Computed properties of SnC6Si (Amm2)

This crystal was built from SnGe6Si (Amm2; itself made from Ge by substitution) by replacing Ge by C.

The geometry is from PBEsol (VASP, 520 eV cutoff) under symmetry constraints. Values from the machine-learned potential PET-OMAD-S and r2SCAN (VASP) follow a separate relaxation.

Computing times, on virtual CPUs of a shared Intel Xeon server
Method | k-points | One run
PBEsol (VASP) | 9×5×5 | 1.7 min on 1 CPU
r2SCAN (VASP) | 9×5×5 | 3.8 min on 1 CPU
TASK (VASP) | 9×5×5 | 3.2 min on 1 CPU
HSE06 (VASP) | 5×3×3 | 4.3 min on 8 CPUs
PET-OMAD-S | n/a | under 1 s on 1 CPU
One run is the wall time to compute the 8-atom cell from scratch, at fixed geometry with those k-points, plus any analysis of its bands, orbitals and charges, which differs between methods.

An atom moved by 1.2 Å as the cell relaxed, so its bonds may not be those that it was built with. The cell's proportions changed by 101% as it relaxed. The formation energy's elemental references include diamond-cubic C.

data_SnC6Si
_symmetry_space_group_name_H-M 'Amm2'
_symmetry_Int_Tables_number 38
_cell_length_a 2.53
_cell_length_b 7.597
_cell_length_c 14.386
_cell_angle_alpha 90
_cell_angle_beta 90
_cell_angle_gamma 90
loop_
_atom_site_label
_atom_site_fract_x
_atom_site_fract_y
_atom_site_fract_z
Si1 0.5 0 0.0956
C1 0 0.2709 0.2012
C2 0.5 0.2029 0.1739
C3 0.5 0 0.429
C4 0 0 0.4289
Sn1 0 0 0.7963

Property | PBEsol | PET-OMAD-S | r2SCAN
Formation energy (eV/atom) | 0.753 | 0.773 | 0.679
Volume per atom (Å³) | 17.28 | 17.86 | 17.00
Highest TO phonon at Γ (cm⁻¹) | 1646 | 1542 | 1579

It has no band gap in PBEsol. The tight-binding model GFN1-xTB has no result, as it relaxes the crystal to another structure.

At 0 K, PBEsol finds it unstable, with imaginary vibration at the zone centre (down to 43i cm⁻¹). In PBEsol it is unstable against its elements.